Relaxed structures: MgGa

A uniaxial stress strained MgGa along [001]. Positive strain is tensile. The atoms and the rest of the lattice relaxed, so that the only stress is the imposed one.

MgGa (C2/m), relaxed in r2SCAN (VASP):
{"group": "C2/m", "cell": {"a": 10.418, "b": 3.157, "c": 4.823, "beta": 107.66}, "sites": [["Ga", "4i", 0.1423, 0.5, 0.834], ["Mg", "4i", 0.1101, 0, 0.3184]]}

MgGa (C2/m), relaxed in PBEsol (VASP):
{"group": "C2/m", "cell": {"a": 10.36, "b": 3.175, "c": 4.84, "beta": 108.23}, "sites": [["Ga", "4i", 0.1415, 0.5, 0.8348], ["Mg", "4i", 0.1107, 0, 0.32]]}

MgGa (C2/m), relaxed in BEEF-vdW (VASP):
{"group": "C2/m", "cell": {"a": 10.589, "b": 3.235, "c": 4.911, "beta": 108.8}, "sites": [["Ga", "4i", 0.1367, 0.5, 0.8264], ["Mg", "4i", 0.1143, 0, 0.3166]]}

MgGa (C2/m), relaxed in vdW-DF-cx (SIESTA):
{"group": "C2/m", "cell": {"a": 10.576, "b": 3.201, "c": 4.891, "beta": 108.21}, "sites": [["Ga", "4i", 0.1405, 0.5, 0.8314], ["Mg", "4i", 0.1113, 0, 0.3181]]}

MgGa (C2/m), -0.8% uniaxial strain along [001], relaxed in r2SCAN (VASP):
{"group": "C2/m", "cell": {"a": 10.427, "b": 3.167, "c": 4.784, "beta": 107.52}, "sites": [["Ga", "4i", 0.1425, 0.5, 0.8354], ["Mg", "4i", 0.11, 0, 0.3192]]}

MgGa (C2/m), -0.8% uniaxial strain along [001], relaxed in PBEsol (VASP):
{"group": "C2/m", "cell": {"a": 10.39, "b": 3.177, "c": 4.8, "beta": 108.02}, "sites": [["Ga", "4i", 0.1416, 0.5, 0.8357], ["Mg", "4i", 0.1107, 0, 0.3204]]}

MgGa (C2/m), -0.8% uniaxial strain along [001], relaxed in BEEF-vdW (VASP):
{"group": "C2/m", "cell": {"a": 10.61, "b": 3.243, "c": 4.879, "beta": 108.7}, "sites": [["Ga", "4i", 0.1367, 0.5, 0.8277], ["Mg", "4i", 0.1144, 0, 0.3174]]}

MgGa (C2/m), -0.8% uniaxial strain along [001], relaxed in vdW-DF-cx (SIESTA):
{"group": "C2/m", "cell": {"a": 10.599, "b": 3.209, "c": 4.85, "beta": 108.19}, "sites": [["Ga", "4i", 0.1405, 0.5, 0.8321], ["Mg", "4i", 0.1113, 0, 0.3183]]}

MgGa (C2/m), +0.8% uniaxial strain along [001], relaxed in r2SCAN (VASP) (doubtful: the cells may differ in a second way, such as a distortion that only some of them made, so their differences needn't come from the stated change):
{"group": "C2/m", "cell": {"a": 10.475, "b": 3.093, "c": 4.861, "beta": 106.79}, "sites": [["Ga", "4i", 0.1433, 0.5, 0.8322], ["Mg", "4i", 0.1089, 0, 0.3168]]}

MgGa (C2/m), +0.8% uniaxial strain along [001], relaxed in PBEsol (VASP):
{"group": "C2/m", "cell": {"a": 10.335, "b": 3.172, "c": 4.878, "beta": 108.4}, "sites": [["Ga", "4i", 0.1416, 0.5, 0.8342], ["Mg", "4i", 0.1107, 0, 0.3197]]}

MgGa (C2/m), +0.8% uniaxial strain along [001], relaxed in BEEF-vdW (VASP):
{"group": "C2/m", "cell": {"a": 10.645, "b": 3.204, "c": 4.957, "beta": 109.0}, "sites": [["Ga", "4i", 0.1357, 0.5, 0.8221], ["Mg", "4i", 0.1147, 0, 0.3137]]}

MgGa (C2/m), +0.8% uniaxial strain along [001], relaxed in vdW-DF-cx (SIESTA):
{"group": "C2/m", "cell": {"a": 10.567, "b": 3.188, "c": 4.928, "beta": 108.19}, "sites": [["Ga", "4i", 0.1406, 0.5, 0.8307], ["Mg", "4i", 0.1112, 0, 0.3179]]}

MgGa (C2/m), +1.6% uniaxial strain along [001], relaxed in r2SCAN (VASP) (doubtful: the cells may differ in a second way, such as a distortion that only some of them made, so their differences needn't come from the stated change):
{"group": "C2/m", "cell": {"a": 10.456, "b": 3.085, "c": 4.9, "beta": 106.87}, "sites": [["Ga", "4i", 0.1433, 0.5, 0.8318], ["Mg", "4i", 0.109, 0, 0.3167]]}

MgGa (C2/m), +1.6% uniaxial strain along [001], relaxed in PBEsol (VASP):
{"group": "C2/m", "cell": {"a": 10.313, "b": 3.171, "c": 4.916, "beta": 108.56}, "sites": [["Ga", "4i", 0.1417, 0.5, 0.8339], ["Mg", "4i", 0.1106, 0, 0.3196]]}

MgGa (C2/m), +1.6% uniaxial strain along [001], relaxed in BEEF-vdW (VASP):
{"group": "C2/m", "cell": {"a": 10.626, "b": 3.2, "c": 4.996, "beta": 109.08}, "sites": [["Ga", "4i", 0.1357, 0.5, 0.8218], ["Mg", "4i", 0.1146, 0, 0.3136]]}

MgGa (C2/m), +1.6% uniaxial strain along [001], relaxed in vdW-DF-cx (SIESTA):
{"group": "C2/m", "cell": {"a": 10.574, "b": 3.166, "c": 4.968, "beta": 108.09}, "sites": [["Ga", "4i", 0.1408, 0.5, 0.8297], ["Mg", "4i", 0.111, 0, 0.3175]]}

MgGa (C2/m), +1.6% uniaxial strain along [001], other dimensions held, relaxed in r2SCAN (VASP):
{"group": "C2/m", "cell": {"a": 10.42, "b": 3.162, "c": 4.9, "beta": 107.94}, "sites": [["Ga", "4i", 0.1425, 0.5, 0.8319], ["Mg", "4i", 0.1098, 0, 0.3172]]}

MgGa (C2/m), +1.6% uniaxial strain along [001], other dimensions held, relaxed in PBEsol (VASP):
{"group": "C2/m", "cell": {"a": 10.377, "b": 3.174, "c": 4.916, "beta": 108.51}, "sites": [["Ga", "4i", 0.1418, 0.5, 0.8337], ["Mg", "4i", 0.1105, 0, 0.3191]]}

MgGa (C2/m), +1.6% uniaxial strain along [001], other dimensions held, relaxed in BEEF-vdW (VASP):
{"group": "C2/m", "cell": {"a": 10.672, "b": 3.212, "c": 4.997, "beta": 109.15}, "sites": [["Ga", "4i", 0.1356, 0.5, 0.8214], ["Mg", "4i", 0.1147, 0, 0.3133]]}

MgGa (C2/m), +1.6% uniaxial strain along [001], other dimensions held, relaxed in vdW-DF-cx (SIESTA):
{"group": "C2/m", "cell": {"a": 10.597, "b": 3.201, "c": 4.968, "beta": 108.55}, "sites": [["Ga", "4i", 0.1408, 0.5, 0.8301], ["Mg", "4i", 0.1111, 0, 0.3174]]}
